Relaxed structures: Bi3Se4

In Bi3Se4, one Se atom in 16 (6-fold site) was replaced by P or S. All runs used one cell of 28 atoms, in which the atoms and the lattice relaxed.

P substituting for Se (6-fold site) in Bi3Se4 (R-3m), 1 in 16, relaxed in r2SCAN+D3(BJ) (our DFT code):
{"group": "R3m", "cell": {"a": 8.53, "c": 38.434}, "sites": [["Bi", "3a", 0, 0, 0.0709], ["Bi", "3a", 0, 0, 0.4987], ["Bi", "3a", 0, 0, 0.9282], ["Bi", "9b", 0.0054, 0.5027, 0.9268], ["Bi", "9b", 0.1688, 0.3377, 0.4063], ["Bi", "9b", 0.1736, 0.3473, 0.8361], ["P", "3a", 0, 0, 0.2089], ["Se", "3a", 0, 0, 0.3695], ["Se", "3a", 0, 0, 0.6295], ["Se", "3a", 0, 0, 0.7892], ["Se", "9b", 0.0005, 0.5002, 0.3682], ["Se", "9b", 0.001, 0.5005, 0.7903], ["Se", "9b", 0.002, 0.501, 0.2096], ["Se", "9b", 0.1667, 0.3334, 0.9645]]}

P substituting for Se (6-fold site) in Bi3Se4 (R-3m), 1 in 16, relaxed in rVV10 (our DFT code):
{"group": "R3m", "cell": {"a": 8.69, "c": 38.519}, "sites": [["Bi", "3a", 0, 0, 0.0691], ["Bi", "3a", 0, 0, 0.4988], ["Bi", "3a", 0, 0, 0.93], ["Bi", "9b", 0.0051, 0.5025, 0.9287], ["Bi", "9b", 0.1688, 0.3377, 0.4045], ["Bi", "9b", 0.1735, 0.347, 0.836], ["P", "3a", 0, 0, 0.2094], ["Se", "3a", 0, 0, 0.3669], ["Se", "3a", 0, 0, 0.6323], ["Se", "3a", 0, 0, 0.7883], ["Se", "9b", 0.0005, 0.5002, 0.3654], ["Se", "9b", 0.0006, 0.5003, 0.7894], ["Se", "9b", 0.0014, 0.5007, 0.2104], ["Se", "9b", 0.167, 0.3339, 0.9673]]}

P substituting for Se (6-fold site) in Bi3Se4 (R-3m), 1 in 16, relaxed in HSE06+D3(BJ) (our DFT code):
{"group": "R3m", "cell": {"a": 8.441, "c": 36.943}, "sites": [["Bi", "3a", 0, 0, 0.0697], ["Bi", "3a", 0, 0, 0.4987], ["Bi", "3a", 0, 0, 0.9293], ["Bi", "9b", 0.0059, 0.5029, 0.928], ["Bi", "9b", 0.1687, 0.3375, 0.4049], ["Bi", "9b", 0.1735, 0.3471, 0.8362], ["P", "3a", 0, 0, 0.2101], ["Se", "3a", 0, 0, 0.3667], ["Se", "3a", 0, 0, 0.6321], ["Se", "3a", 0, 0, 0.7888], ["Se", "9b", 0.0001, 0.5, 0.6338], ["Se", "9b", 0.0005, 0.5003, 0.3654], ["Se", "9b", 0.0014, 0.5007, 0.7894], ["Se", "9b", 0.0021, 0.5011, 0.2104]]}

P substituting for Se (6-fold site) in Bi3Se4 (R-3m), 1 in 16, relaxed in LDA (CP2K):
{"group": "R3m", "cell": {"a": 8.462, "c": 36.897}, "sites": [["Bi", "3a", 0, 0, 0.0689], ["Bi", "3a", 0, 0, 0.4991], ["Bi", "3a", 0, 0, 0.9304], ["Bi", "9b", 0.0058, 0.5029, 0.929], ["Bi", "9b", 0.1686, 0.3373, 0.404], ["Bi", "9b", 0.1731, 0.3461, 0.8358], ["P", "3a", 0, 0, 0.2104], ["Se", "3a", 0, 0, 0.3648], ["Se", "3a", 0, 0, 0.6343], ["Se", "3a", 0, 0, 0.788], ["Se", "9b", 0.0003, 0.5001, 0.3635], ["Se", "9b", 0.0007, 0.5004, 0.7887], ["Se", "9b", 0.0013, 0.5006, 0.2112], ["Se", "9b", 0.167, 0.334, 0.9692]]}

S substituting for Se (6-fold site) in Bi3Se4 (R-3m), 1 in 16, relaxed in r2SCAN+D3(BJ) (our DFT code):
{"group": "R3m", "cell": {"a": 8.618, "c": 37.805}, "sites": [["Bi", "3a", 0, 0, 0.0003], ["Bi", "3a", 0, 0, 0.4283], ["Bi", "3a", 0, 0, 0.5719], ["Bi", "9b", 0.0013, 0.5006, 0.4274], ["Bi", "9b", 0.0052, 0.5026, 0.9989], ["Bi", "9b", 0.1681, 0.3362, 0.9066], ["S", "3a", 0, 0, 0.2918], ["Se", "3a", 0, 0, 0.1304], ["Se", "3a", 0, 0, 0.708], ["Se", "3a", 0, 0, 0.8708], ["Se", "9b", 0.0019, 0.501, 0.8693], ["Se", "9b", 0.1668, 0.3335, 0.6238], ["Se", "9b", 0.1674, 0.3349, 0.4643], ["Se", "9b", 0.1676, 0.3351, 0.0425]]}

S substituting for Se (6-fold site) in Bi3Se4 (R-3m), 1 in 16, relaxed in rVV10 (our DFT code):
{"group": "R3m", "cell": {"a": 8.773, "c": 37.922}, "sites": [["Bi", "3a", 0, 0, 0.07], ["Bi", "3a", 0, 0, 0.5003], ["Bi", "3a", 0, 0, 0.9301], ["Bi", "9b", 0.0013, 0.5006, 0.9293], ["Bi", "9b", 0.0054, 0.5027, 0.4989], ["Bi", "9b", 0.1682, 0.3363, 0.4047], ["S", "3a", 0, 0, 0.7908], ["Se", "3a", 0, 0, 0.2089], ["Se", "3a", 0, 0, 0.3679], ["Se", "3a", 0, 0, 0.6333], ["Se", "9b", 0.0018, 0.5009, 0.3664], ["Se", "9b", 0.1667, 0.3334, 0.1229], ["Se", "9b", 0.1673, 0.3346, 0.9672], ["Se", "9b", 0.1674, 0.3348, 0.5435]]}

S substituting for Se (6-fold site) in Bi3Se4 (R-3m), 1 in 16, relaxed in HSE06+D3(BJ) (our DFT code):
{"group": "R3m", "cell": {"a": 8.543, "c": 36.15}, "sites": [["Bi", "3a", 0, 0, 0.0704], ["Bi", "3a", 0, 0, 0.4997], ["Bi", "3a", 0, 0, 0.9294], ["Bi", "9b", 0.0033, 0.5017, 0.9281], ["Bi", "9b", 0.1674, 0.3348, 0.4046], ["Bi", "9b", 0.1694, 0.3388, 0.8345], ["S", "3a", 0, 0, 0.2093], ["Se", "3a", 0, 0, 0.3668], ["Se", "3a", 0, 0, 0.6319], ["Se", "3a", 0, 0, 0.7912], ["Se", "9b", 0.0015, 0.5008, 0.3661], ["Se", "9b", 0.0018, 0.5009, 0.7898], ["Se", "9b", 0.1667, 0.3334, 0.5437], ["Se", "9b", 0.1675, 0.335, 0.9669]]}

S substituting for Se (6-fold site) in Bi3Se4 (R-3m), 1 in 16, relaxed in LDA (CP2K):
{"group": "R3m", "cell": {"a": 8.548, "c": 36.245}, "sites": [["Bi", "3a", 0, 0, 0.0002], ["Bi", "3a", 0, 0, 0.4304], ["Bi", "3a", 0, 0, 0.5697], ["Bi", "9b", 0.0013, 0.5006, 0.4297], ["Bi", "9b", 0.005, 0.5025, 0.9989], ["Bi", "9b", 0.1683, 0.3366, 0.9043], ["S", "3a", 0, 0, 0.2897], ["Se", "3a", 0, 0, 0.1355], ["Se", "3a", 0, 0, 0.7097], ["Se", "3a", 0, 0, 0.8657], ["Se", "9b", 0.0001, 0.5, 0.2888], ["Se", "9b", 0.0017, 0.5008, 0.8643], ["Se", "9b", 0.1672, 0.3345, 0.4694], ["Se", "9b", 0.1674, 0.3347, 0.0443]]}
